Relaxed structures: Ca2Pd4ZnGe3

In Ca2Pd4ZnGe3, one Pd atom in 16 (site 1 of 3) was replaced by Ag or In. All runs used one cell of 40 atoms, in which the atoms and the lattice relaxed.

Ca2Pd4ZnGe3 (P-4m2), relaxed in r2SCAN:
{"group": "P-4m2", "cell": {"a": 4.298, "c": 10.117}, "sites": [["Ca", "2g", 0, 0.5, 0.2507], ["Ge", "1d", 0, 0, 0.5], ["Ge", "2g", 0, 0.5, 0.8719], ["Pd", "1a", 0, 0, 0], ["Pd", "1b", 0.5, 0.5, 0], ["Pd", "2g", 0, 0.5, 0.6308], ["Zn", "1c", 0.5, 0.5, 0.5]]}

Ca2Pd4ZnGe3 (P-4m2), relaxed in PBEsol:
{"group": "P-4m2", "cell": {"a": 4.204, "c": 10.342}, "sites": [["Ca", "2g", 0, 0.5, 0.2512], ["Ge", "1d", 0, 0, 0.5], ["Ge", "2g", 0, 0.5, 0.8697], ["Pd", "1a", 0, 0, 0], ["Pd", "1b", 0.5, 0.5, 0], ["Pd", "2g", 0, 0.5, 0.6347], ["Zn", "1c", 0.5, 0.5, 0.5]]}

Ca2Pd4ZnGe3 (P-4m2), relaxed in HSE06:
{"group": "P-4m2", "cell": {"a": 4.338, "c": 10.012}, "sites": [["Ca", "2g", 0, 0.5, 0.2503], ["Ge", "1d", 0, 0, 0.5], ["Ge", "2g", 0, 0.5, 0.8748], ["Pd", "1a", 0, 0, 0], ["Pd", "1b", 0.5, 0.5, 0], ["Pd", "2g", 0, 0.5, 0.6311], ["Zn", "1c", 0.5, 0.5, 0.5]]}

Ag substituting for Pd (site 1 of 3) in Ca2Pd4ZnGe3 (P-4m2), 1 in 16, relaxed in r2SCAN:
{"group": "I-4m2", "cell": {"a": 8.59, "c": 20.351}, "sites": [["Ag", "2a", 0, 0, 0], ["Ca", "8i", 0, 0.2485, 0.3746], ["Ca", "8i", 0, 0.2501, 0.8744], ["Ge", "2c", 0, 0.5, 0.25], ["Ge", "2d", 0, 0.5, 0.75], ["Ge", "4e", 0, 0, 0.2515], ["Ge", "8i", 0, 0.25, 0.5637], ["Ge", "8i", 0, 0.2584, 0.067], ["Pd", "2b", 0, 0, 0.5], ["Pd", "4f", 0, 0.5, 0.5003], ["Pd", "8g", 0.2494, 0.2494, 0], ["Pd", "8i", 0, 0.2491, 0.1864], ["Pd", "8i", 0, 0.2512, 0.6837], ["Zn", "8h", 0.2483, 0.2517, 0.75]]}

Ag substituting for Pd (site 1 of 3) in Ca2Pd4ZnGe3 (P-4m2), 1 in 16, relaxed in PBEsol:
{"group": "I-4m2", "cell": {"a": 8.449, "c": 20.599}, "sites": [["Ag", "2a", 0, 0, 0], ["Ca", "8i", 0, 0.2486, 0.3743], ["Ca", "8i", 0, 0.2499, 0.8742], ["Ge", "2c", 0, 0.5, 0.25], ["Ge", "2d", 0, 0.5, 0.75], ["Ge", "4e", 0, 0, 0.2513], ["Ge", "8i", 0, 0.2496, 0.5645], ["Ge", "8i", 0, 0.2579, 0.0672], ["Pd", "2b", 0, 0, 0.5], ["Pd", "4f", 0, 0.5, 0.5006], ["Pd", "8g", 0.2495, 0.2495, 0], ["Pd", "8i", 0, 0.249, 0.1847], ["Pd", "8i", 0, 0.2512, 0.6825], ["Zn", "8h", 0.2486, 0.2514, 0.75]]}

Ag substituting for Pd (site 1 of 3) in Ca2Pd4ZnGe3 (P-4m2), 1 in 16, relaxed in HSE06:
{"group": "I-4m2", "cell": {"a": 8.67, "c": 20.169}, "sites": [["Ag", "2a", 0, 0, 0], ["Ca", "8i", 0, 0.2486, 0.3748], ["Ca", "8i", 0, 0.2501, 0.8746], ["Ge", "2c", 0, 0.5, 0.25], ["Ge", "2d", 0, 0.5, 0.75], ["Ge", "4e", 0, 0, 0.2519], ["Ge", "8i", 0, 0.2499, 0.5621], ["Ge", "8i", 0, 0.2596, 0.066], ["Pd", "2b", 0, 0, 0.5], ["Pd", "4f", 0, 0.5, 0.5004], ["Pd", "8g", 0.2494, 0.2494, 0], ["Pd", "8i", 0, 0.2487, 0.1865], ["Pd", "8i", 0, 0.2514, 0.6834], ["Zn", "8h", 0.2481, 0.2519, 0.75]]}

In substituting for Pd (site 1 of 3) in Ca2Pd4ZnGe3 (P-4m2), 1 in 16, relaxed in r2SCAN:
{"group": "I-4m2", "cell": {"a": 8.522, "c": 20.794}, "sites": [["Ca", "8i", 0, 0.2471, 0.3742], ["Ca", "8i", 0, 0.2496, 0.8732], ["Ge", "2c", 0, 0.5, 0.25], ["Ge", "2d", 0, 0.5, 0.75], ["Ge", "4e", 0, 0, 0.2524], ["Ge", "8i", 0, 0.2509, 0.5642], ["Ge", "8i", 0, 0.2649, 0.0709], ["In", "2a", 0, 0, 0], ["Pd", "2b", 0, 0, 0.5], ["Pd", "4f", 0, 0.5, 0.5012], ["Pd", "8g", 0.2492, 0.2492, 0.5], ["Pd", "8i", 0, 0.2492, 0.1877], ["Pd", "8i", 0, 0.2519, 0.6822], ["Zn", "8h", 0.2464, 0.2536, 0.75]]}

In substituting for Pd (site 1 of 3) in Ca2Pd4ZnGe3 (P-4m2), 1 in 16, relaxed in PBEsol:
{"group": "I-4m2", "cell": {"a": 8.432, "c": 20.815}, "sites": [["Ca", "8i", 0, 0.2468, 0.374], ["Ca", "8i", 0, 0.2492, 0.8732], ["Ge", "2c", 0, 0.5, 0.25], ["Ge", "2d", 0, 0.5, 0.75], ["Ge", "4e", 0, 0, 0.2523], ["Ge", "8i", 0, 0.2501, 0.5646], ["Ge", "8i", 0, 0.2662, 0.0707], ["In", "2a", 0, 0, 0], ["Pd", "2b", 0, 0, 0.5], ["Pd", "4f", 0, 0.5, 0.5018], ["Pd", "8g", 0.2496, 0.2496, 0.5], ["Pd", "8i", 0, 0.2489, 0.1866], ["Pd", "8i", 0, 0.2519, 0.6817], ["Zn", "8h", 0.2468, 0.2532, 0.75]]}

In substituting for Pd (site 1 of 3) in Ca2Pd4ZnGe3 (P-4m2), 1 in 16, relaxed in HSE06:
{"group": "I-4m2", "cell": {"a": 8.605, "c": 20.596}, "sites": [["Ca", "8i", 0, 0.2475, 0.3748], ["Ca", "8i", 0, 0.2493, 0.8738], ["Ge", "2c", 0, 0.5, 0.25], ["Ge", "2d", 0, 0.5, 0.75], ["Ge", "4e", 0, 0, 0.253], ["Ge", "8i", 0, 0.2513, 0.5622], ["Ge", "8i", 0, 0.2649, 0.0703], ["In", "2a", 0, 0, 0], ["Pd", "2b", 0, 0, 0.5], ["Pd", "4f", 0, 0.5, 0.5008], ["Pd", "8g", 0.2488, 0.2488, 0.5], ["Pd", "8i", 0, 0.2492, 0.1885], ["Pd", "8i", 0, 0.2521, 0.6813], ["Zn", "8h", 0.2454, 0.2546, 0.75]]}
